Relaxed structures: MgZnO2

Biaxial strain was applied to MgZnO2 in the (001) plane. Positive strain is tensile. Indices refer to the conventional cell of the ordered crystal (C2/m). On the cubic axes of the simpler crystal in which Mg and Zn aren't told apart, (001) is of the type {311}. The atoms and the rest of the lattice relaxed, so that the only stress is the imposed one.

MgZnO2 (C2/m), relaxed in PBEsol:
{"group": "C2/m", "cell": {"a": 9.951, "b": 3.002, "c": 5.183, "beta": 99.99}, "sites": [["Mg", "4i", 0.1226, 0, 0.3727], ["O", "2a", 0, 0, 0], ["O", "2d", 0, 0.5, 0.5], ["O", "4i", 0.248, 0.5, 0.2559], ["Zn", "4i", 0.1274, 0.5, 0.8754]]}

MgZnO2 (C2/m), -1.5% biaxial strain in the (001) plane, relaxed in PBEsol:
{"group": "C2/m", "cell": {"a": 9.802, "b": 2.957, "c": 5.24, "beta": 99.42}, "sites": [["Mg", "4i", 0.1224, 0, 0.3726], ["O", "2a", 0, 0, 0], ["O", "2d", 0, 0.5, 0.5], ["O", "4i", 0.2484, 0.5, 0.2568], ["Zn", "4i", 0.1276, 0.5, 0.8747]]}

MgZnO2 (C2/m), +1.5% biaxial strain in the (001) plane, relaxed in PBEsol:
{"group": "C2/m", "cell": {"a": 10.101, "b": 3.047, "c": 5.135, "beta": 100.67}, "sites": [["Mg", "4i", 0.1229, 0, 0.3729], ["O", "2a", 0, 0, 0], ["O", "2d", 0, 0.5, 0.5], ["O", "4i", 0.2476, 0.5, 0.255], ["Zn", "4i", 0.1271, 0.5, 0.8761]]}

MgZnO2 (C2/m), +3% biaxial strain in the (001) plane, relaxed in PBEsol:
{"group": "C2/m", "cell": {"a": 10.25, "b": 3.092, "c": 5.093, "beta": 101.47}, "sites": [["Mg", "4i", 0.1232, 0, 0.3732], ["O", "2a", 0, 0, 0], ["O", "2d", 0, 0.5, 0.5], ["O", "4i", 0.2469, 0.5, 0.2543], ["Zn", "4i", 0.1267, 0.5, 0.8768]]}

MgZnO2 (C2/m), +3% biaxial strain in the (001) plane, other dimensions held, relaxed in PBEsol:
{"group": "C2/m", "cell": {"a": 10.25, "b": 3.092, "c": 5.188, "beta": 100.28}, "sites": [["Mg", "4i", 0.1228, 0, 0.3725], ["O", "2a", 0, 0, 0], ["O", "2d", 0, 0.5, 0.5], ["O", "4i", 0.2477, 0.5, 0.254], ["Zn", "4i", 0.1271, 0.5, 0.8763]]}
